Relaxed structures: HoAu2

Films of HoAu2 with (001) faces were cut to different thicknesses. Each has the bulk's composition, and bare surfaces. The in-plane lattice was held at the bulk's, and all atoms relaxed.

HoAu2 (I4/mmm), spin-polarized, relaxed in PBEsol (our DFT code):
{"group": "I4/mmm", "cell": {"a": 3.691, "c": 8.98}, "sites": [["Au", "4e", 0, 0, 0.3331], ["Ho", "2a", 0, 0, 0]]}

HoAu2 (I4/mmm), spin-polarized, relaxed in r2SCAN (VASP):
{"group": "I4/mmm", "cell": {"a": 3.736, "c": 9.075}, "sites": [["Au", "4e", 0, 0, 0.3346], ["Ho", "2a", 0, 0, 0]]}

The (001) surface of HoAu2 (I4/mmm), 4.5 Å film, spin-polarized, relaxed in PBEsol (our DFT code) (doubtful):
3
Lattice="3.6906 0 0 0 3.6906 0 0 0 15.9973" pbc="T T F"
Au 0 0 6.467
Ho 1.845 1.845 7.999
Au 0 0 9.53

The (001) surface of HoAu2 (I4/mmm), 4.5 Å film, spin-polarized, relaxed in r2SCAN (VASP):
3
Lattice="3.7371 0 0 0 3.7371 0 0 0 15.9973" pbc="T T F"
Au 0 0 6.47
Ho 1.869 1.869 7.999
Au 0 0 9.528

The (001) surface of HoAu2 (I4/mmm), 9.0 Å film, spin-polarized, relaxed in PBEsol (our DFT code) (doubtful):
6
Lattice="3.6906 0 0 0 3.6906 0 0 0 20.4869" pbc="T T F"
Au 0 0 6.5
Ho 1.845 1.845 7.935
Au 0 0 9.546
Au 1.845 1.845 10.941
Ho 0 0 12.552
Au 1.845 1.845 13.987
